Relaxed structures: HfSnSi2O8

One point defect at a time was put into HfSnSi2O8: O vacancy (site 3 of 4); O vacancy (site 4 of 4); H interstitial. The perfect cell has 24 atoms. Its lattice was held, and the atoms relaxed.

A neutral O vacancy (site 3 of 4) in HfSnSi2O8 (Cmm2), 24-atom cell, relaxed in PBE (VASP):
23
Lattice="-6.3825 0 0 0 -6.4342 0 3.1913 3.2171 5.989" pbc="T T T"
O -4.361 -3.337 1.27
O -2.021 -3.337 1.27
O -5.229 0.039 1.281
O -1.153 0.039 1.281
Sn -3.191 -0.047 1.505
Sn 0 -2.591 1.633
Hf -3.191 -3.291 2.981
Hf 0 0.218 3.022
O -3.191 -1.243 3.179
O -3.191 1.107 3.203
O 0 -4.243 3.263
O -1.857 -3.211 4.598
O 1.857 -3.211 4.598
Si -3.191 -0.068 4.619
O -1.254 -0.093 4.587
O 1.254 -0.093 4.587
Si 0 -3.4 4.741
O -3.191 1.302 5.704
O 0 -2.01 5.802
O -3.191 -1.298 5.817
Si -3.191 -3.014 5.867
Si 0 -0.151 5.922
O 0 1.812 5.915

A neutral O vacancy (site 4 of 4) in HfSnSi2O8 (Cmm2), 24-atom cell, relaxed in PBE (VASP):
23
Lattice="-6.3825 0 0 0 -6.4342 0 3.1913 3.2171 5.989" pbc="T T T"
O -1.089 0 1.22
O -2.047 -3.217 1.27
O -4.31 -3.217 1.417
O -5.166 0 1.438
Sn 0.027 -3.217 1.457
Sn -3.141 0 1.453
Hf -0.137 0 3.075
O -0.34 -4.374 3.215
Hf -2.986 -3.217 3.153
O -0.34 -2.061 3.215
O -3.058 -1.165 3.222
O -3.058 1.165 3.222
O 1.754 -3.217 4.262
Si 0.125 -3.217 4.525
Si -3.213 0 4.583
O 1.287 0 4.562
O -1.269 0 4.752
O -0.018 -1.953 5.8
O -3.198 -1.286 5.836
O -3.198 1.286 5.836
O -0.018 1.953 5.8
Si -2.993 -3.217 5.933
Si -0.012 0 5.95

A neutral H interstitial in HfSnSi2O8 (Cmm2), 24-atom cell, relaxed in PBE (VASP):
25
Lattice="-6.3825 0 0 0 -6.4342 0 3.1913 3.2171 5.989" pbc="T T T"
O -4.444 -3.206 1.239
O -5.256 0.141 1.246
O -2.211 -3.135 1.347
Sn -3.17 0.041 1.442
O -1.144 0.1 1.359
Sn -0.169 -3.151 1.525
Hf -3.498 -3.194 3.048
Hf 0.134 0.074 3.064
O -3.358 -1.134 3.165
O -3.287 1.204 3.184
O 0.051 -4.337 3.323
O 0.129 -1.943 3.331
O -1.972 -3.076 4.535
Si -3.208 -0.001 4.503
O -1.318 0.008 4.547
Si -0.148 -3.134 4.585
O 1.869 -3.191 4.787
O 1.297 0.127 4.756
O -3.004 1.388 5.726
O -0.051 -1.851 5.847
O -3.228 -1.211 5.769
H -2.011 1.501 5.753
O -0.201 1.991 5.835
Si 3.149 -2.925 5.911
Si -0.053 -0.04 5.926
